Crystal record: ZrSnAs2I2 (P2/m)

The starting structure is that of SnSe2 (P-3m1), with half of the Sn replaced by Zr and Se replaced by equal parts of As and I in one ordered arrangement.

Structure relaxed by PBE+D3(BJ) in the program GPAW.

Computing times, on virtual CPUs of a shared server
Method | k-points | One run
PBE+D3(BJ) (GPAW) | 6×10×6 | 5.3 min on 2 CPUs
One run is the wall time to compute the 6-atom cell from scratch, at fixed geometry with those k-points, plus any analysis of its bands, orbitals and charges, which differs between methods.

A machine-learned potential finds that this structure, once disturbed, distorts and gains at least 11 meV per atom. The density of states is a broadened average over interpolated bands, and can be 20% or more from the value at the Fermi level itself. The formation energy's elemental references include the I2 molecule.

The crystal is monoclinic (P2/m). Its primitive cell in POSCAR format:
ZrSnAs2I2
1.0
0 0.1382 6.5985
3.8994 0 0
0 6.8934 0.0021
As Zr Sn I
2 1 1 2
Direct
0.2218 0.5 0.8168
0.7782 0.5 0.1832
0 0 0
0 0.5 0.5
0.6858 0 0.7129
0.3142 0 0.2871

Formation energy (eV/atom): PBE+D3(BJ) gives −0.444
Volume per atom (Å³): PBE+D3(BJ) gives 29.56
Density of states at E_F (states/eV per atom): PBE+D3(BJ) gives 0.57

It has no band gap in PBE+D3(BJ), and the states at the Fermi level are mainly As p and Zr d.